Relaxed structures: Hf2MnFeIr2Al2

In Hf2MnFeIr2Al2, every Hf atom was replaced by Sc, Ti or Zr. Each began in the structure of Hf2MnFeIr2Al2, and the atoms and the lattice relaxed within its symmetry.

Hf2MnFeIr2Al2 (P-4m2), spin-polarized, relaxed in rVV10 (our DFT code):
{"group": "P-4m2", "cell": {"a": 4.413, "c": 6.224}, "sites": [["Al", "2g", 0, 0.5, 0.7507], ["Fe", "1c", 0.5, 0.5, 0.5], ["Hf", "2g", 0, 0.5, 0.2514], ["Ir", "1b", 0.5, 0.5, 0], ["Ir", "1d", 0, 0, 0.5], ["Mn", "1a", 0, 0, 0]]}

Hf2MnFeIr2Al2 (P-4m2), spin-polarized, relaxed in r2SCAN+rVV10 (our DFT code) (doubtful):
{"group": "P-4m2", "cell": {"a": 4.402, "c": 6.275}, "sites": [["Al", "2g", 0, 0.5, 0.7401], ["Fe", "1c", 0.5, 0.5, 0.5], ["Hf", "2g", 0, 0.5, 0.2595], ["Ir", "1b", 0.5, 0.5, 0], ["Ir", "1d", 0, 0, 0.5], ["Mn", "1a", 0, 0, 0]]}

Sc2MnFeIr2Al2 (P-4m2), spin-polarized, relaxed in rVV10 (our DFT code):
{"group": "P-4m2", "cell": {"a": 4.373, "c": 6.298}, "sites": [["Al", "2g", 0, 0.5, 0.7374], ["Fe", "1c", 0.5, 0.5, 0.5], ["Ir", "1b", 0.5, 0.5, 0], ["Ir", "1d", 0, 0, 0.5], ["Mn", "1a", 0, 0, 0], ["Sc", "2g", 0, 0.5, 0.2589]]}

Sc2MnFeIr2Al2 (P-4m2), spin-polarized, relaxed in r2SCAN+rVV10 (our DFT code) (doubtful):
{"group": "P-4m2", "cell": {"a": 4.447, "c": 6.119}, "sites": [["Al", "2g", 0, 0.5, 0.7413], ["Fe", "1c", 0.5, 0.5, 0.5], ["Ir", "1b", 0.5, 0.5, 0], ["Ir", "1d", 0, 0, 0.5], ["Mn", "1a", 0, 0, 0], ["Sc", "2g", 0, 0.5, 0.2552]]}

Ti2MnFeIr2Al2 (P-4m2), spin-polarized, relaxed in rVV10 (our DFT code):
{"group": "P-4m2", "cell": {"a": 4.268, "c": 6.02}, "sites": [["Al", "2g", 0, 0.5, 0.7488], ["Fe", "1c", 0.5, 0.5, 0.5], ["Ir", "1b", 0.5, 0.5, 0], ["Ir", "1d", 0, 0, 0.5], ["Mn", "1a", 0, 0, 0], ["Ti", "2g", 0, 0.5, 0.2502]]}

Ti2MnFeIr2Al2 (P-4m2), spin-polarized, relaxed in r2SCAN+rVV10 (our DFT code) (doubtful):
{"group": "P-4m2", "cell": {"a": 4.252, "c": 6.108}, "sites": [["Al", "2g", 0, 0.5, 0.7421], ["Fe", "1c", 0.5, 0.5, 0.5], ["Ir", "1b", 0.5, 0.5, 0], ["Ir", "1d", 0, 0, 0.5], ["Mn", "1a", 0, 0, 0], ["Ti", "2g", 0, 0.5, 0.2618]]}

Zr2MnFeIr2Al2 (P-4m2), spin-polarized, relaxed in rVV10 (our DFT code):
{"group": "P-4m2", "cell": {"a": 4.435, "c": 6.254}, "sites": [["Al", "2g", 0, 0.5, 0.7504], ["Fe", "1c", 0.5, 0.5, 0.5], ["Ir", "1b", 0.5, 0.5, 0], ["Ir", "1d", 0, 0, 0.5], ["Mn", "1a", 0, 0, 0], ["Zr", "2g", 0, 0.5, 0.2514]]}

Zr2MnFeIr2Al2 (P-4m2), spin-polarized, relaxed in r2SCAN+rVV10 (our DFT code) (doubtful):
{"group": "P-4m2", "cell": {"a": 4.43, "c": 6.322}, "sites": [["Al", "2g", 0, 0.5, 0.7395], ["Fe", "1c", 0.5, 0.5, 0.5], ["Ir", "1b", 0.5, 0.5, 0], ["Ir", "1d", 0, 0, 0.5], ["Mn", "1a", 0, 0, 0], ["Zr", "2g", 0, 0.5, 0.2589]]}

Ti2MnFeIr2Al2 (P-4m2), held on the lattice of Hf2MnFeIr2Al2, spin-polarized, relaxed in PBEsol (VASP):
{"group": "P-4m2", "cell": {"a": 4.338, "c": 6.123}, "sites": [["Al", "2g", 0, 0.5, 0.7482], ["Fe", "1c", 0.5, 0.5, 0.5], ["Ir", "1b", 0.5, 0.5, 0], ["Ir", "1d", 0, 0, 0.5], ["Mn", "1a", 0, 0, 0], ["Ti", "2g", 0, 0.5, 0.2508]]}

Ti2MnFeIr2Al2 (P-4m2), held on the lattice of Hf2MnFeIr2Al2, spin-polarized, relaxed in rVV10 (our DFT code):
{"group": "P-4m2", "cell": {"a": 4.413, "c": 6.225}, "sites": [["Al", "2g", 0, 0.5, 0.7484], ["Fe", "1c", 0.5, 0.5, 0.5], ["Ir", "1b", 0.5, 0.5, 0], ["Ir", "1d", 0, 0, 0.5], ["Mn", "1a", 0, 0, 0], ["Ti", "2g", 0, 0.5, 0.2506]]}

Ti2MnFeIr2Al2 (P-4m2), held on the lattice of Hf2MnFeIr2Al2, spin-polarized, relaxed in r2SCAN+rVV10 (our DFT code) (doubtful):
{"group": "P-4m2", "cell": {"a": 4.4, "c": 6.281}, "sites": [["Al", "2g", 0, 0.5, 0.741], ["Fe", "1c", 0.5, 0.5, 0.5], ["Ir", "1b", 0.5, 0.5, 0], ["Ir", "1d", 0, 0, 0.5], ["Mn", "1a", 0, 0, 0], ["Ti", "2g", 0, 0.5, 0.2657]]}
